TiNbAl (Imm2)

The starting structure is a calculated one from the Alexandria database (agm002054862).

r2SCAN: meta-GGA DFT (our DFT code), gave the structure
PBEsol: plane-wave DFT (our DFT code), relaxed for itself

Computing times, on virtual CPUs of a shared AMD EPYC server
Method | k-points | One run
r2SCAN (our DFT code) | 14×14×14 | 1.7 min on 1 CPU
PBEsol (our DFT code) | 14×14×14 | 53 s on 1 CPU
rMS-RPBEl (VASP) | 14×14×14 | not given
r2SCAN+SOC (our DFT code) | 14×14×14 | 3.4 min on 4 CPUs
HSE06 (our DFT code) | 11×11×11 | 81 s on 6 CPUs
HISS (our DFT code) | 11×11×11 | 75 s on 6 CPUs
RPA@r2SCAN (VASP) | n/a | not given
PBEsol+DMFT (w2dynamics) | 14×14×14 | not given
One run is the wall time to compute the 3-atom cell from scratch, at fixed geometry with those k-points, plus any analysis of its bands, orbitals and charges, which differs between methods. The RPA's time for a cell covers about twenty starts of its program, on the primitive cell and several k-meshes, which count as one run. DMFT's k-points and times are for primitive cells, which can have fewer atoms, and one run covers its bands and all the iterations of its loop.

The plasma energy is the unscreened one, from the bands' slopes on the Fermi surface, which was sampled on a fine grid of its own, and not on the k-mesh. It is not the plasmon's energy, which is shifted by transitions between bands. Among metals that have been measured, Drude fits to optical data mostly come within 10% of such values for simple and noble metals. They are up to about 40% lower for transition metals and their compounds, and lower still for strongly correlated ones. The mean over directions is a root mean square. The resistivity is only the part that phonons cause in a perfect, ordered crystal, by the Boltzmann equation with harmonic phonons and no thermal expansion. In tests, half of 74 compounds measured 1.1 to 2 times r2SCAN's value, or 1.2 to 2.1 times PBEsol's, in part from their defects. A quarter measured more, carbides often several times as much, and a few about a third less than was computed. With a mean free path under about 3 nm a real metal's resistivity begins to saturate. That is left out, and may be why PBEsol puts titanium's and vanadium's about 25% high. Vanadium's is 60% high in r2SCAN, which makes its coupling too strong. The mean over directions is the inverse of the mean conductivity, and is near a polycrystal's value.

data_TiNbAl
_symmetry_space_group_name_H-M 'Imm2'
_symmetry_Int_Tables_number 44
_cell_length_a 3.01
_cell_length_b 3.753
_cell_length_c 8.984
_cell_angle_alpha 90
_cell_angle_beta 90
_cell_angle_gamma 90
loop_
_atom_site_label
_atom_site_fract_x
_atom_site_fract_y
_atom_site_fract_z
Al1 0 0 0.3364
Ti1 0 0 0.0004
Nb1 0 0 0.6693

Property | r2SCAN | PBEsol
Formation energy (eV/atom) | −0.267 | −0.229
Volume per atom (Å³) | 16.91 | 16.55
Resistivity from phonons at 300 K (mean over directions), in μΩ cm | 54.7 | 49.9
Drude plasma energy (mean over directions), in eV | 4.21 | 4.28

It has no band gap in r2SCAN, and the states at the Fermi level are mainly Ti d and Nb d. It has none in HSE06 or HISS either. Dynamical mean-field theory (PBEsol+DMFT in w2dynamics; U = 3 eV and J = 0.48 eV on Nb d; U = 3.7 eV and J = 0.57 eV on Ti d) describes the paramagnet at 600 K. Such results depend on U and J. The paramagnet is a Fermi liquid. It has a mass enhancement of 1.1 and no large unscreened d moment.

At 0 K, r2SCAN finds no imaginary vibration in a supercell of 375 atoms. The RPA's numerical error is about 5 meV per atom in a crystal with a clear gap and 15 in one without, or at times three times that, so it doesn't resolve smaller differences. In RPA@r2SCAN (VASP), at the r2SCAN geometry, this crystal's formation energy from the elements is −0.243 eV/atom.